Relaxed structures from a DFT study of Zr on Sb's site in Sb2Te3 (R-3m)

They can include metastable forms and reference structures, such as a clean host or a free molecule. Learned potentials proposed many of the starting structures, and made any amorphous part.

A periodic cell (Sb19Te30Zr, charge +1), relaxed in r2SCAN+rVV10 with forces of up to 0.15 eV/Å left:
50
Lattice="10.7161 -3.7122 0 -4.2864 2.4748 -10.3073 0 14.8487 0" pbc="T T T"
Te -2.164 6.191 -10.273
Te 2.141 6.172 -10.293
Te 6.423 6.186 -10.287
Te -0.004 9.895 -10.285
Te 2.165 13.695 -10.26
Te 0.067 2.43 -10.243
Te 4.205 2.435 -10.217
Zr 2.141 1.228 -8.502
Sb -2.145 16.101 -8.356
Sb 6.407 1.231 -8.278
Sb -0.03 4.971 -8.302
Sb 4.282 4.951 -8.295
Sb 2.148 8.65 -8.34
Sb -2.141 8.662 -8.301
Sb 6.446 8.658 -8.326
Sb 4.294 12.333 -8.338
Sb 0.028 12.354 -8.34
Te 0.076 14.899 -6.755
Te 4.172 0.047 -6.727
Te 2.108 3.599 -6.747
Te -2.163 3.727 -6.596
Te 6.412 3.728 -6.602
Te -0.008 7.431 -6.614
Te 4.286 7.435 -6.628
Te 2.13 11.143 -6.633
Te -2.14 11.172 -6.62
Te 6.419 11.152 -6.643
Te 6.433 -1.224 -3.762
Te 0.033 2.491 -3.668
Te 4.306 2.492 -3.657
Te 8.588 2.469 -3.672
Te 6.447 6.158 -3.678
Te 0.007 9.88 -3.661
Te 4.287 9.89 -3.695
Te 8.62 9.914 -3.716
Te 2.157 13.594 -3.697
Te 2.166 6.181 -3.647
Sb 8.573 -2.47 -2.061
Sb 6.444 8.616 -2.054
Sb 2.105 1.246 -1.975
Sb 6.422 1.257 -2.023
Sb 0.032 5.02 -1.967
Sb 0.011 12.375 -1.961
Sb 4.275 12.37 -2.049
Sb 4.279 4.944 -1.904
Sb 8.577 4.957 -1.944
Sb 2.128 8.684 -1.948
Te -0.005 0.014 -0.01
Te 8.565 7.424 0
Te 2.149 11.161 -0.011

A periodic cell (Sb37Te57Zr, charge +1), relaxed in r2SCAN+rVV10:
95
Lattice="-4.2864 9.8991 -10.3073 -15.0026 3.7122 0 -4.2864 12.3739 10.3073" pbc="T T T"
Te -4.289 9.893 -10.299
Sb -17.159 12.358 -8.331
Sb -12.875 12.351 -8.341
Sb -8.579 12.355 -8.334
Te -4.286 7.418 -6.65
Te -14.999 11.129 -6.657
Te -17.144 14.84 -6.657
Te -12.859 14.821 -6.67
Te -10.712 11.129 -6.65
Te -6.425 11.125 -6.65
Te -8.568 14.821 -6.643
Te -12.864 17.317 -3.686
Te -10.718 6.185 -3.635
Te -6.433 6.195 -3.635
Te -17.139 9.911 -3.636
Te -12.847 9.901 -3.62
Te -8.562 9.889 -3.636
Te -4.298 9.902 -3.65
Te -15.006 13.599 -3.628
Te -10.713 13.607 -3.622
Te -6.418 13.618 -3.635
Te -17.166 17.315 -3.622
Te -8.561 17.315 -3.625
Sb -4.277 4.914 -1.984
Sb -12.855 4.954 -1.964
Sb -6.425 8.662 -1.971
Sb -17.132 12.372 -1.982
Sb -8.601 12.402 -1.99
Sb -19.293 16.102 -1.969
Sb -14.979 16.105 -1.962
Sb -12.85 19.82 -1.964
Sb -8.554 19.801 -1.955
Sb -8.574 4.952 -1.94
Sb -14.982 8.666 -1.942
Sb -10.701 8.654 -1.94
Sb -12.861 12.361 -1.915
Sb -10.699 16.119 -1.938
Sb -6.411 16.1 -1.93
Sb -17.153 19.812 -1.925
Te -10.718 3.708 0.008
Te -6.427 3.713 0.014
Te -2.14 3.71 0.014
Te -12.857 7.423 0.007
Te -8.571 7.419 0.021
Te -15.011 11.141 0.009
Te -10.706 11.132 0.021
Te -12.854 14.838 0.03
Te -8.579 14.842 0.017
Te -19.291 18.555 0.022
Te -15.005 18.566 0.029
Te -10.726 18.557 0.01
Te -21.436 22.27 0.016
Te -17.15 22.267 0.011
Te -12.864 22.263 0.008
Te -4.296 7.53 0.085
Te -6.348 11.069 0.096
Te -17.227 14.803 0.09
Zr -4.308 9.887 1.82
Sb -15.014 6.159 1.969
Sb -10.735 6.168 1.958
Sb -6.444 6.152 1.988
Sb -17.168 9.87 1.969
Sb -12.89 9.895 1.961
Sb -8.602 9.881 1.993
Sb -15.002 13.608 1.997
Sb -10.726 13.609 1.989
Sb -6.451 13.604 1.991
Sb -17.14 17.337 1.994
Sb -12.876 17.313 1.983
Sb -8.598 17.316 1.977
Sb -19.305 21.022 1.975
Sb -14.999 21.029 1.984
Sb -10.732 21.021 1.98
Te -17.261 12.431 3.537
Te -19.289 15.961 3.538
Te -15.021 8.655 3.634
Te -10.743 8.664 3.634
Te -6.342 8.697 3.592
Te -12.865 12.371 3.665
Te -8.587 12.372 3.672
Te -14.996 16.086 3.678
Te -10.723 16.09 3.669
Te -6.441 16.081 3.652
Te -17.143 19.801 3.666
Te -12.855 19.794 3.668
Te -15.001 11.129 6.695
Te -10.728 11.135 6.671
Te -6.43 11.145 6.672
Te -17.159 14.845 6.665
Te -12.867 14.851 6.675
Te -8.582 14.864 6.679
Te -19.299 18.569 6.678
Sb -15.003 13.621 8.351
Sb -10.731 13.601 8.362
Sb -6.402 13.603 8.359

A periodic cell (Sb37Te57Zr, charge +1), relaxed in r2SCAN+rVV10:
95
Lattice="-4.2864 9.8991 -10.3073 -15.0026 3.7122 0 -4.2864 12.3739 10.3073" pbc="T T T"
Te -4.287 9.894 -10.3
Sb -17.149 12.366 -8.307
Sb -12.868 12.362 -8.317
Sb -8.579 12.363 -8.314
Te -4.291 7.421 -6.614
Te -15.006 11.132 -6.613
Te -10.721 11.13 -6.612
Te -6.432 11.13 -6.615
Te -17.151 14.844 -6.612
Te -12.857 14.841 -6.623
Te -8.573 14.833 -6.606
Te -10.715 6.182 -3.665
Te -6.436 6.196 -3.666
Te -17.136 9.911 -3.67
Te -12.85 9.898 -3.657
Te -8.562 9.886 -3.668
Te -4.287 9.898 -3.688
Te -15.001 13.596 -3.661
Te -10.707 13.603 -3.661
Te -6.411 13.61 -3.669
Te -17.159 17.311 -3.664
Te -12.872 17.312 -3.654
Te -8.579 17.316 -3.666
Sb -12.861 4.945 -1.98
Sb -8.583 4.943 -1.952
Sb -4.286 4.905 -2.003
Sb -14.991 8.657 -1.96
Sb -10.716 8.65 -1.954
Sb -6.436 8.656 -1.993
Sb -17.141 12.37 -1.996
Sb -8.607 12.395 -2.005
Sb -19.293 16.093 -1.989
Sb -14.965 16.111 -1.991
Sb -6.422 16.099 -1.953
Sb -17.159 19.804 -1.951
Sb -12.861 19.82 -1.963
Sb -8.563 19.794 -1.973
Sb -12.869 12.356 -1.929
Sb -10.7 16.103 -1.941
Te -10.718 3.707 0.011
Te -6.427 3.711 0.018
Te -2.145 3.712 0.017
Te -12.857 7.421 0.008
Te -8.573 7.419 0.02
Te -15.008 11.139 0.009
Te -10.71 11.134 0.021
Te -12.864 14.843 0.026
Te -8.574 14.841 0.019
Te -19.292 18.557 0.013
Te -15.009 18.553 0.023
Te -10.724 18.556 0.012
Te -21.436 22.271 0.011
Te -17.15 22.269 0.007
Te -12.862 22.271 0.014
Te -4.293 7.526 0.092
Te -6.348 11.081 0.095
Te -17.245 14.793 0.096
Zr -4.297 9.894 1.836
Sb -15.008 6.17 1.987
Sb -10.726 6.178 1.982
Sb -6.437 6.167 1.997
Sb -17.156 9.879 1.997
Sb -12.874 9.897 1.982
Sb -8.589 9.888 2.007
Sb -15.003 13.613 2.008
Sb -10.722 13.612 1.999
Sb -6.443 13.605 2.004
Sb -17.139 17.331 2.002
Sb -12.865 17.318 1.995
Sb -8.589 17.322 1.989
Sb -19.298 21.025 1.993
Sb -14.997 21.034 1.993
Sb -10.722 21.033 1.996
Te -6.338 8.709 3.572
Te -17.256 12.426 3.571
Te -19.295 15.966 3.57
Te -15.016 8.654 3.68
Te -10.729 8.663 3.685
Te -12.872 12.377 3.691
Te -8.588 12.373 3.705
Te -15.005 16.089 3.708
Te -10.721 16.089 3.7
Te -6.441 16.078 3.684
Te -17.146 19.796 3.689
Te -12.861 19.799 3.695
Te -15.004 11.132 6.644
Te -10.721 11.136 6.638
Te -6.434 11.129 6.635
Te -17.153 14.842 6.625
Te -12.858 14.848 6.642
Te -8.571 14.858 6.643
Te -19.29 18.561 6.642
Sb -15.007 13.612 8.332
Sb -6.406 13.597 8.346
Sb -10.735 13.597 8.351

A periodic cell (Sb19Te30Zr, charge +1), relaxed in HSE06:
50
Lattice="10.7161 -3.7122 0 -4.2864 2.4748 -10.3073 0 14.8487 0" pbc="T T T"
Te -2.155 6.189 -10.283
Te 2.141 6.175 -10.299
Te 6.422 6.184 -10.298
Te -0.006 9.896 -10.286
Te 4.28 9.902 -10.305
Te 0.08 2.423 -10.232
Te 4.191 2.429 -10.205
Te 2.163 13.708 -10.247
Zr 2.144 1.224 -8.539
Sb 2.147 8.646 -8.354
Sb -2.137 16.102 -8.367
Sb 6.399 1.227 -8.288
Sb 4.279 4.943 -8.299
Sb -0.027 4.962 -8.311
Sb -2.136 8.658 -8.319
Sb 6.451 8.658 -8.336
Sb 4.286 12.343 -8.347
Sb 0.035 12.359 -8.343
Te 4.159 0.057 -6.765
Te 2.107 3.588 -6.793
Te 0.098 14.909 -6.802
Te -0.013 7.432 -6.651
Te 4.29 7.44 -6.672
Te 2.133 11.141 -6.669
Te 6.412 11.149 -6.691
Te -2.134 11.163 -6.662
Te -2.165 3.724 -6.632
Te 6.416 3.726 -6.641
Te 6.44 -1.228 -3.721
Te 4.281 9.894 -3.663
Te 8.607 9.915 -3.669
Te 2.163 13.586 -3.66
Te 0.029 2.476 -3.625
Te 4.313 2.493 -3.615
Te 8.584 2.47 -3.641
Te 2.152 6.184 -3.597
Te 6.449 6.178 -3.639
Te 0.009 9.882 -3.623
Sb 8.568 -2.474 -2.04
Sb 2.1 1.244 -1.971
Sb 6.422 1.257 -2.014
Sb 0.029 5.025 -1.96
Sb 6.436 8.618 -2.04
Sb 4.277 12.37 -2.034
Sb 4.28 4.948 -1.885
Sb 8.579 4.96 -1.931
Sb 2.126 8.693 -1.934
Sb 0.014 12.377 -1.945
Te -0.001 0.01 -0.008
Te 2.146 11.16 -0.013

A periodic cell (Sb19Te30Zr, net moment 1 μB), relaxed in HSE06:
50
Lattice="10.7161 -3.7122 0 -4.2864 2.4748 -10.3073 0 14.8487 0" pbc="T T T"
Te 0.07 2.427 -10.26
Te -2.157 6.191 -10.273
Te 2.145 6.176 -10.29
Te 6.426 6.197 -10.285
Te 0.002 9.907 -10.279
Te 4.285 9.919 -10.296
Te 2.158 13.71 -10.27
Te 4.195 2.452 -10.215
Zr 2.134 1.238 -8.534
Sb 6.466 8.68 -8.357
Sb -2.146 16.113 -8.365
Sb 6.396 1.243 -8.291
Sb -0.014 4.951 -8.314
Sb 4.305 4.963 -8.307
Sb -2.118 8.664 -8.319
Sb 2.162 8.65 -8.349
Sb 0.03 12.366 -8.345
Sb 4.281 12.353 -8.345
Te 4.15 0.079 -6.754
Te 2.118 3.587 -6.779
Te 0.087 14.926 -6.794
Te 6.426 3.741 -6.651
Te -0.005 7.42 -6.66
Te 4.301 7.447 -6.677
Te 2.128 11.148 -6.669
Te -2.128 11.181 -6.672
Te 6.407 11.173 -6.69
Te -2.18 3.742 -6.643
Te 6.441 -1.227 -3.706
Te 8.608 9.93 -3.658
Te 2.161 13.598 -3.651
Te 0.025 2.485 -3.622
Te 4.307 2.507 -3.608
Te 8.586 2.483 -3.618
Te 2.15 6.19 -3.569
Te 6.445 6.173 -3.625
Te 0.01 9.884 -3.608
Te 4.282 9.879 -3.649
Sb 8.552 -2.473 -2.018
Sb 2.084 1.266 -1.97
Sb 6.414 1.27 -2.008
Sb 6.423 8.614 -2.045
Sb 0.012 12.393 -1.95
Sb 4.274 12.372 -2.031
Sb 0.019 5.011 -1.946
Sb 4.271 4.951 -1.865
Sb 8.576 4.969 -1.916
Sb 2.118 8.692 -1.918
Te 10.708 -3.689 -0.003
Te 2.153 11.177 -0.008

A periodic cell (Sb19Te30Zr, charge +1), relaxed in DD-RSH-CAM:
50
Lattice="10.7161 -3.7122 0 -4.2864 2.4748 -10.3073 0 14.8487 0" pbc="T T T"
Te -2.159 6.189 -10.278
Te 2.14 6.173 -10.298
Te 6.422 6.184 -10.294
Te -0.007 9.896 -10.284
Te 4.278 9.901 -10.305
Te 0.077 2.424 -10.231
Te 4.194 2.432 -10.206
Te 2.166 13.705 -10.247
Zr 2.144 1.226 -8.524
Sb -2.14 16.102 -8.358
Sb 6.4 1.229 -8.279
Sb 4.28 4.946 -8.29
Sb -0.029 4.965 -8.301
Sb 2.146 8.647 -8.343
Sb -2.138 8.66 -8.306
Sb 6.449 8.658 -8.329
Sb 4.287 12.342 -8.339
Sb 0.033 12.358 -8.336
Te 2.103 3.579 -6.774
Te 0.101 14.911 -6.783
Te 4.15 0.06 -6.745
Te 6.411 11.152 -6.663
Te -2.167 3.725 -6.6
Te 6.414 3.727 -6.61
Te -0.012 7.433 -6.622
Te 4.29 7.443 -6.643
Te 2.131 11.141 -6.641
Te -2.137 11.166 -6.632
Te 6.438 -1.227 -3.753
Te 8.588 2.468 -3.668
Te 6.451 6.171 -3.669
Te 4.285 9.893 -3.693
Te 8.614 9.913 -3.7
Te 2.164 13.584 -3.689
Te 0.03 2.483 -3.649
Te 4.313 2.496 -3.638
Te 2.159 6.185 -3.624
Te 0.01 9.88 -3.649
Sb 8.569 -2.473 -2.053
Sb 2.105 1.241 -1.978
Sb 6.424 1.254 -2.021
Sb 0.027 5.019 -1.965
Sb 6.437 8.62 -2.05
Sb 0.013 12.376 -1.957
Sb 4.278 12.369 -2.044
Sb 4.282 4.951 -1.898
Sb 8.577 4.958 -1.942
Sb 2.129 8.689 -1.945
Te -0.003 0.012 -0.01
Te 2.147 11.159 -0.012

A periodic cell (Sb19Te30Zr, net moment 1 μB), relaxed in DD-RSH-CAM:
50
Lattice="10.7161 -3.7122 0 -4.2864 2.4748 -10.3073 0 14.8487 0" pbc="T T T"
Te 0.071 2.426 -10.255
Te -2.159 6.19 -10.27
Te 2.145 6.175 -10.291
Te 6.426 6.196 -10.284
Te 0.001 9.906 -10.277
Te 4.283 9.918 -10.295
Te 2.159 13.711 -10.268
Te 4.191 2.453 -10.211
Zr 2.134 1.237 -8.523
Sb 6.465 8.679 -8.35
Sb -2.147 16.114 -8.357
Sb 6.395 1.244 -8.283
Sb -0.016 4.954 -8.305
Sb 4.304 4.966 -8.298
Sb -2.121 8.666 -8.309
Sb 2.16 8.652 -8.341
Sb 0.028 12.366 -8.338
Sb 4.281 12.354 -8.337
Te 2.117 3.573 -6.762
Te 0.095 14.93 -6.772
Te 4.138 0.085 -6.731
Te 6.406 11.173 -6.659
Te -2.18 3.741 -6.604
Te 6.424 3.74 -6.616
Te -0.005 7.422 -6.627
Te 4.302 7.45 -6.642
Te 2.127 11.147 -6.635
Te -2.13 11.182 -6.636
Te 6.441 -1.225 -3.744
Te 0.025 2.488 -3.653
Te 8.589 2.482 -3.65
Te 6.447 6.17 -3.662
Te 4.283 9.881 -3.686
Te 8.612 9.929 -3.695
Te 2.162 13.596 -3.685
Te 4.307 2.511 -3.636
Te 2.154 6.192 -3.601
Te 0.011 9.882 -3.64
Sb 6.425 8.617 -2.051
Sb 8.553 -2.473 -2.026
Sb 2.09 1.261 -1.975
Sb 6.415 1.267 -2.015
Sb 0.012 12.392 -1.96
Sb 4.277 12.371 -2.037
Sb 0.017 5.007 -1.949
Sb 4.273 4.954 -1.875
Sb 8.576 4.969 -1.924
Sb 2.122 8.69 -1.927
Te 10.707 -3.689 -0.004
Te 2.154 11.176 -0.008
